TaW2ZrSe5S3 (Pm)

This crystal was built from TaW2MoS8 (Pmm2; itself made from WS2 by substitution) by replacing Mo by Zr, then replacing 62.5% of the S by Se in an ordered pattern.

VASP relaxed the cell in r2SCAN+D3(BJ), with PBE PAW potentials (S, Se, Zr_sv, Ta_pv, W_sv), a 450 eV cutoff, Gaussian smearing of 0.1 eV. That geometry also served for LDA (Quantum ESPRESSO). A copy was also relaxed with PBE+D3(BJ) (VASP).

Computing times, on virtual CPUs of a shared server
Method | k-points | One run
r2SCAN+D3(BJ) (VASP) | 9×3×5 | not given
r2SCAN+D3(BJ) (GPAW) | 9×3×5 | 3.2 min on 8 CPUs
PBE+D3(BJ) (VASP) | 9×3×5 | not given
LDA (Quantum ESPRESSO) | 9×3×5 | not given
r2SCAN+rVV10 (VASP) | 9×3×5 | not given
One run is the wall time to compute the 12-atom cell from scratch, at fixed geometry with those k-points, plus any analysis of its bands, orbitals and charges, which differs between methods.

The density of states is a broadened average over interpolated bands, and can be 20% or more from the value at the Fermi level itself. The formation energy's elemental references include the S8 molecule.

The crystal is monoclinic (Pm). Its primitive cell in POSCAR format:
TaW2ZrSe5S3
1.0
3.3658 0 0
0 0.1356 -12.7789
0 5.874 -0.0659
Se S Zr Ta W
5 3 1 1 2
Direct
0.5 0.3659 0.3411
0.5 0.643 0.3306
0 0.1318 0.1642
0 0.3729 0.8174
0.5 0.8678 0.6871
0 0.8825 0.1764
0 0.6184 0.8057
0.5 0.1124 0.673
0 0.5049 0.1731
0.5 0.9986 0.3368
0 0.9983 0.8449
0.5 0.5035 0.6497

Property | r2SCAN+D3(BJ) | PBE+D3(BJ) | LDA
Formation energy (eV/atom) | −0.936 | −0.846 | n/a
Volume per atom (Å³) | 21.05 | 20.28 | n/a
Density of states within 0.4 eV of E_F (states/eV per atom) | 0.42 | 0.51 | 0.50

It has no band gap in r2SCAN+D3(BJ).

Its r2SCAN+D3(BJ) energy of mixing from TaW2ZrS8 and TaW2ZrSe8 in the Pmm2 structure is +7 meV/atom.